Relaxed structures: ScNi2Si2

Films of ScNi2Si2 with (100) faces were cut to different thicknesses. Each has the bulk's composition, and bare surfaces. The in-plane lattice was held at the bulk's, and all atoms relaxed.

The (100) surface of ScNi2Si2 (I4/mmm), 3.8 Å film, relaxed in PBE (Quantum ESPRESSO):
10
Lattice="9.5996 0 0 0 3.8168 0 0 0 14.9112" pbc="T T F"
Si 1.278 1.908 6.236
Si 8.322 1.908 6.236
Ni 2.35 0 6.666
Ni 7.25 0 6.666
Sc 4.8 1.908 7.118
Sc 0 0 7.793
Ni 2.45 1.908 8.245
Ni 7.15 1.908 8.245
Si 3.522 0 8.676
Si 6.077 0 8.676

The (100) surface of ScNi2Si2 (I4/mmm), 5.7 Å film, relaxed in PBE (Quantum ESPRESSO):
15
Lattice="9.5996 0 0 0 3.8168 0 0 0 16.8225" pbc="T T F"
Si 1.207 1.908 6.332
Si 8.392 1.908 6.332
Ni 2.315 0 6.634
Ni 7.285 0 6.634
Sc 4.8 1.908 6.722
Sc 0 0 8.411
Si 3.627 0 8.411
Si 5.973 0 8.411
Ni 2.311 1.908 8.411
Ni 7.289 1.908 8.411
Sc 4.8 1.908 10.1
Ni 2.315 0 10.188
Ni 7.285 0 10.188
Si 1.207 1.908 10.491
Si 8.392 1.908 10.491

The (100) surface of ScNi2Si2 (I4/mmm), 7.6 Å film, relaxed in PBE (Quantum ESPRESSO):
20
Lattice="9.5996 0 0 0 3.8168 0 0 0 18.7337" pbc="T T F"
Si 1.219 1.908 6.32
Si 8.381 1.908 6.32
Ni 2.323 0 6.648
Ni 7.276 0 6.648
Sc 4.8 1.908 6.764
Sc 0 0 8.314
Ni 2.375 1.908 8.379
Ni 7.225 1.908 8.379
Si 3.637 0 8.454
Si 5.963 0 8.454
Si 1.163 1.908 10.28
Si 8.437 1.908 10.28
Ni 2.425 0 10.355
Ni 7.175 0 10.355
Sc 4.8 1.908 10.42
Sc 0 0 11.97
Ni 2.477 1.908 12.085
Ni 7.123 1.908 12.085
Si 3.581 0 12.414
Si 6.019 0 12.414
